Relaxed structures: LiPt

In LiPt, every Li atom was replaced by Cu or Zn. Each began in the structure of LiPt, and the atoms and the lattice relaxed within its symmetry.

LiPt (P-6m2), relaxed in BLYP (VASP):
{"group": "P-6m2", "cell": {"a": 2.83, "c": 4.213}, "sites": [["Li", "1b", 0, 0, 0.5], ["Pt", "1e", "2/3", "1/3", 0]]}

CuPt (P-6m2), relaxed in BLYP (VASP):
{"group": "P-6m2", "cell": {"a": 2.802, "c": 4.413}, "sites": [["Cu", "1b", 0, 0, 0.5], ["Pt", "1e", "2/3", "1/3", 0]]}

ZnPt (P-6m2), relaxed in PBEsol (our DFT code):
{"group": "P-6m2", "cell": {"a": 2.837, "c": 4.103}, "sites": [["Pt", "1e", "2/3", "1/3", 0], ["Zn", "1b", 0, 0, 0.5]]}

ZnPt (P-6m2), relaxed in BLYP (VASP):
{"group": "P-6m2", "cell": {"a": 3.01, "c": 4.112}, "sites": [["Pt", "1e", "2/3", "1/3", 0], ["Zn", "1b", 0, 0, 0.5]]}

ZnPt (P-6m2), relaxed in r2SCAN (our DFT code):
{"group": "P-6m2", "cell": {"a": 2.871, "c": 4.075}, "sites": [["Pt", "1e", "2/3", "1/3", 0], ["Zn", "1b", 0, 0, 0.5]]}

ZnPt (P-6m2), held on the lattice of LiPt, relaxed in PBEsol (our DFT code):
{"group": "P-6m2", "cell": {"a": 2.723, "c": 4.194}, "sites": [["Pt", "1e", "2/3", "1/3", 0], ["Zn", "1b", 0, 0, 0.5]]}

ZnPt (P-6m2), held on the lattice of LiPt, relaxed in BLYP (VASP):
{"group": "P-6m2", "cell": {"a": 2.83, "c": 4.213}, "sites": [["Pt", "1e", "2/3", "1/3", 0], ["Zn", "1b", 0, 0, 0.5]]}

ZnPt (P-6m2), held on the lattice of LiPt, relaxed in r2SCAN (our DFT code):
{"group": "P-6m2", "cell": {"a": 2.743, "c": 4.174}, "sites": [["Pt", "1e", "2/3", "1/3", 0], ["Zn", "1b", 0, 0, 0.5]]}
